Crystal record: Ti5HfSb2 (P-4m2)

This crystal was derived from Ti5TaSb2 (P-4m2) by replacing Ta by Hf.

How was it computed?
Structure relaxed by PBEsol in a DFT program. Relaxed separately: the hybrid HSE06, the machine-learned potential PET-OMat-S and r2SCAN.

Computing times, on virtual CPUs of a shared AMD EPYC server
Method | k-points | One run
PBEsol | 8×8×8 | 73 s on 1 CPU
r2SCAN | 8×8×8 | 1.8 min on 1 CPU
HSE06 | 7×7×7 | 2.4 min on 8 CPUs
PET-OMat-S | n/a | under 1 s on 1 CPU
One run is the wall time to compute the 8-atom cell from scratch, at fixed geometry with those k-points, plus any analysis of its bands, orbitals and charges, which differs between methods.

HSE06 tends to make a metal's bands too wide and its moments too large, so a GGA is often nearer to measurement. The density of states is a broadened average over interpolated bands, and can be 20% or more from the value at the Fermi level itself. A review of the runs doubts the density of states, as the average over energy may be far from the value at the Fermi level itself, and can even change the other way.

Where are the atoms?
Tetragonal, P-4m2 (No. 115), with a = 5.213 Å, c = 5.222 Å
Ti 1a (0, 0, 0), 4k (0.251, 1/2, 0.255)
Sb 2g (1/2, 0, 0.241)
Hf 1d (0, 0, 1/2)

What does the calculation predict?
Property | Method and value
Formation energy (eV/atom) | PBEsol gives −0.402, HSE06 gives −0.362, PET-OMat-S gives −0.345, r2SCAN gives −0.392
Volume per atom (Å³) | PBEsol gives 17.74, HSE06 gives 18.12, PET-OMat-S gives 18.45, r2SCAN gives 18.25
Bulk modulus (GPa) | PBEsol gives 127, PET-OMat-S gives 106
Density of states at E_F (states/eV per atom) | PBEsol gives 1.59, HSE06 gives 1.20, r2SCAN gives 1.53
Shear modulus (GPa) | PBEsol gives 29, PET-OMat-S gives 27
Debye temperature from elasticity (K) | PBEsol gives 252, PET-OMat-S gives 240
Highest phonon at Γ (cm⁻¹) | PBEsol gives 294, PET-OMat-S gives 280

It has no band gap in PBEsol, and the states at the Fermi level are mainly Ti d. It has none in HSE06 either.

What is known of its stability?
At 0 K, PBEsol finds no imaginary vibration in a supercell of 64 atoms, though r2SCAN finds an imaginary vibration in a supercell of 64 atoms, which may only come from too few k-points.